Relaxed structures: BiRuO3

In BiRuO3, every Bi atom was replaced by V or Sb. Each began in the structure of BiRuO3, and the atoms and the lattice relaxed within its symmetry.

VRuO3 (R3c), spin-polarized, unstable to distortion according to a learned potential, relaxed in PBEsol (Quantum ESPRESSO):
{"group": "R3c", "cell": {"a": 4.728, "c": 15.006}, "sites": [["O", "18b", 0.0157, 0.336, 0.6157], ["Ru", "6a", 0, 0, 0.2053], ["V", "6a", 0, 0, 0.0246]]}
